Monoclinic Ge18SnSi from first principles

This crystal was derived from Ge9Si (R3m; itself made from Ge by substitution) by replacing 50% of the Si by Sn in an ordered pattern.

LDA: plane-wave DFT (GPAW), gave the structure
HSE03: hybrid DFT (VASP), at the LDA geometry
PET-OMat-S: machine-learned potential, relaxed for itself

Computing times, on virtual CPUs of a shared server
Method | k-points | One run
LDA (GPAW) | 5×3×5 | 5.3 min on 8 CPUs
r2SCAN+D3(BJ) (GPAW) | 5×3×5 | 25 min on 8 CPUs
HSE03 (VASP) | 3×2×3 | not given
PET-OMat-S | n/a | under 1 s on 1 CPU
One run is the wall time to compute the 20-atom cell from scratch, at fixed geometry with those k-points, plus any analysis of its bands, orbitals and charges, which differs between methods.

The crystal is monoclinic (Cm). Its primitive cell in extended XYZ format, in Å:
20
Lattice="0 0 -4.018 6.9315 0.0096 0 -1.18 -16.301 2.009" pbc="T T T"
Sn -0.003 -2.439 0
Si 3.463 -2.449 -2.009
Ge 5.753 -16.152 -2.009
Ge 3.457 -0.03 -2.009
Ge 4.566 -15.429 0
Ge 1.156 -15.461 -2.009
Ge 4.582 -12.997 0
Ge 1.155 -13.015 -2.009
Ge -0.024 -12.238 0
Ge 3.453 -12.188 -2.009
Ge -0.022 -9.787 0
Ge 3.46 -9.76 -2.009
Ge 2.293 -9.002 0
Ge 5.768 -8.948 -2.009
Ge 2.3 -6.577 0
Ge 5.766 -6.495 -2.009
Ge 4.586 -5.72 0
Ge 1.17 -5.763 -2.009
Ge 4.501 -3.273 0
Ge 1.279 -3.339 -2.009

Si has 4 Ge at 2.36 to 2.42 Å; Sn has 4 Ge at 2.55 to 2.58 Å.

At 0 K, PET-OMat-S finds no imaginary vibration in a supercell of 40 atoms. In LDA it is unstable against its elements.

Property | LDA | HSE03 | PET-OMat-S
Band gap (eV) | 0.00 | 0.56 | n/a
Formation energy (eV/atom) | 0.024 | n/a | 0.015
Volume per atom (Å³) | 22.70 | n/a | 24.33
Bulk modulus (GPa) | n/a | n/a | 55

It has no band gap in LDA. mBJ in the program VASP has no result, as it failed a test of convergence.